Tetragonal Hf2CrIr from first principles

This crystal was built from Hf2CrPt (P4/mmm) by replacing Pt by Ir.

Structure relaxed by r2SCAN in our DFT code. Relaxed separately: the hybrid HSE06 (our DFT code) and PBEsol (our DFT code).

Computing times, on virtual CPUs of a shared AMD EPYC server
Method | k-points | One run
r2SCAN (our DFT code) | 12×12×6 | 88 s on 1 CPU
r2SCAN (VASP) | 12×12×6 | not given
PBEsol (our DFT code) | 12×12×6 | 54 s on 1 CPU
r2SCAN+SOC (VASP) | 12×12×6 | not given
r2SCAN+rVV10 (VASP) | 12×12×6 | not given
OFR2 (VASP) | 12×12×6 | not given
HSE06 (our DFT code) | 10×10×5 | 56 s on 8 CPUs
PBEsol+DMFT (w2dynamics) | 16×16×8 | not given
One run is the wall time to compute the 4-atom cell from scratch, at fixed geometry with those k-points, plus any analysis of its bands, orbitals and charges, which differs between methods. DMFT's k-points and times are for primitive cells, which can have fewer atoms, and one run covers its bands and all the iterations of its loop.

r2SCAN tends to overstate a metal's moments. HSE06 tends to make a metal's bands too wide and its moments too large, so a GGA is often nearer to measurement. Bulk Hf2CrIr was computed with parallel spins. At its relaxed geometry under PBEsol, one antiparallel start ends within 15 meV per magnetic atom, so the true order is left open. That test may not hold for r2SCAN, which finds much larger moments.

{"space_group": "P4/mmm (No. 123)", "abc_angstrom": [3.236, 3.236, 6.501], "angles": [90, 90, 90], "sites": [["Cr", "1c", 0.5, 0.5, 0], ["Hf", "2g", 0, 0, 0.2469], ["Ir", "1d", 0.5, 0.5, 0.5]]}

Formation energy (eV/atom): r2SCAN gives −0.484, HSE06 gives −0.416, PBEsol gives −0.436
Spin moment per atom (μB): r2SCAN gives 0.25, HSE06 gives 0.24, PBEsol gives 0.20
Volume per atom (Å³): r2SCAN gives 17.02, HSE06 gives 17.22, PBEsol gives 16.46
Bulk modulus (GPa): r2SCAN gives 175, PBEsol gives 184

It has no band gap in r2SCAN, and the states at the Fermi level are mainly Cr d and Hf d. It has none in HSE06 either. The machine-learned potential SevenNet-0 disagrees on the formation energy, giving −0.617 eV/atom. RPA@PBEsol in the program VASP has no result, as its orbitals don't keep the cell's spin state. Dynamical mean-field theory (PBEsol+DMFT in w2dynamics; U = 4.5 eV and J = 0.7 eV on Cr d) describes the paramagnet at 600 K. Such results depend on U and J. The paramagnet is a metal whose quasiparticles are damped, so its mass enhancement is rough. It has a mass enhancement of 1.6 and unscreened d moments of up to 0.9 μB.

At 0 K, PBEsol finds no imaginary vibration at the zone centre.